Computed properties of WTaAl10 (P312)

This crystal was modelled from WMoAl10 (P312; itself made from MoAl5 by substitution) by replacing Mo by Ta.

Method
Structure relaxed by PBE in the program VASP. Relaxed separately: the machine-learned potential SevenNet-l3i5, r2SCAN (our DFT code) and LDA (our DFT code).

Computing times, on virtual CPUs of a shared Intel Xeon (Granite Rapids) server
Method | k-points | One run
PBE (VASP) | 8×8×4 | not given
LDA (our DFT code) | 8×8×4 | 13 s on 1 CPU
r2SCAN (our DFT code) | 8×8×4 | 43 s on 1 CPU
SevenNet-l3i5 | n/a | under 1 s on 1 CPU
One run is the wall time to compute the 12-atom cell from scratch, at fixed geometry with those k-points, plus any analysis of its bands, orbitals and charges, which differs between methods.

The density of states is a broadened average over interpolated bands, and can be 20% or more from the value at the Fermi level itself. The orbitals' densities at the program's own Fermi level add up to more than the PBE density of states. Two such values in three are over 10% too low, and some by half.

Structure
{"space_group": "P312 (No. 149)", "abc_angstrom": [4.95, 4.95, 8.978], "angles": [90, 90, 120], "sites": [["Al", "6l", 0.3385, 0.0048, 0.2516], ["Al", "1b", 0, 0, 0.5], ["Al", "1e", 0.6667, 0.3333, 0], ["Al", "1a", 0, 0, 0], ["Al", "1d", 0.3333, 0.6667, 0.5], ["Ta", "1c", 0.3333, 0.6667, 0], ["W", "1f", 0.6667, 0.3333, 0.5]]}

Properties
Method | Formation energy (eV/atom) | Volume per atom (Å³) | Bulk modulus (GPa) | Density of states within 0.4 eV of E_F (states/eV per atom)
PBE | −0.172 | 15.87 | n/a | 0.28
SevenNet-l3i5 | −0.189 | 15.71 | 126 | n/a
r2SCAN | −0.193 | 15.50 | n/a | 0.25
LDA | −0.178 | 15.18 | n/a | 0.28

It has no band gap in PBE. The force field EAM disagrees on the bulk modulus, giving 70 GPa.

Stability
At 0 K, SevenNet-l3i5 finds no imaginary vibration in a supercell of 48 atoms.